Relaxed structures: YSc2InN4

Films of YSc2InN4 with (100) faces were cut to different thicknesses. Each has the bulk's composition, and bare surfaces. The in-plane lattice was held at the bulk's, and all atoms relaxed.

The (100) surface of YSc2InN4 (I-4m2), 9.2 Å film, relaxed in PBEsol (Quantum ESPRESSO):
32
Lattice="4.6262 0 0 0 9.2346 0 0 0 19.9297" pbc="T T F"
Y 2.313 4.604 6.395
N 2.313 7.01 6.486
In 0 2.221 6.581
N 2.313 2.22 6.56
N 0 4.739 6.602
Sc 0 6.981 6.645
N 0 9.145 6.567
Sc 2.313 9.212 6.622
N 2.313 4.51 8.707
Sc 0 4.593 8.732
N 2.313 0.133 8.784
Sc 2.313 2.316 8.805
N 0 6.869 8.802
In 2.313 6.908 8.751
Y 0 0.024 8.895
N 0 2.391 8.871
Y 2.313 4.641 11.035
N 2.313 2.252 11.127
N 0 4.75 11.145
Sc 0 6.934 11.125
N 2.313 7.008 11.059
In 0 2.291 11.179
N 0 9.127 11.223
Sc 2.313 9.21 11.198
N 2.313 0.121 13.327
Sc 2.313 2.364 13.285
Sc 0 4.595 13.308
In 2.313 6.838 13.349
N 0 2.393 13.444
N 2.313 4.528 13.362
N 0 6.838 13.37
Y 0 9.221 13.534

The (100) surface of YSc2InN4 (I-4m2), 11.5 Å film, relaxed in PBEsol (Quantum ESPRESSO):
40
Lattice="4.6262 0 0 0 9.2346 0 0 0 22.2396" pbc="T T F"
Y 2.313 4.604 6.422
N 2.313 7.009 6.507
N 0 9.144 6.534
In 0 2.237 6.564
N 2.313 2.221 6.564
N 0 4.746 6.609
Sc 0 6.963 6.65
Sc 2.313 9.2 6.601
N 2.313 4.513 8.75
Y 0 0.025 8.845
N 2.313 0.12 8.804
Sc 2.313 2.328 8.81
N 0 2.394 8.841
Sc 0 4.603 8.771
N 0 6.866 8.806
In 2.313 6.892 8.782
N 2.313 2.237 11.12
In 0 2.337 11.12
Y 2.313 4.622 11.12
N 0 4.75 11.12
Sc 0 6.913 11.12
N 2.313 7.005 11.12
N 0 9.115 11.12
Sc 2.313 9.221 11.12
Y 0 0.025 13.395
N 2.313 0.12 13.436
Sc 2.313 2.328 13.43
N 0 2.394 13.399
N 0 6.866 13.434
N 2.313 4.513 13.49
Sc 0 4.603 13.469
In 2.313 6.892 13.458
N 0 4.746 15.631
Sc 0 6.963 15.59
Sc 2.313 9.2 15.639
In 0 2.237 15.675
N 2.313 2.221 15.676
N 2.313 7.009 15.733
N 0 9.144 15.705
Y 2.313 4.604 15.818
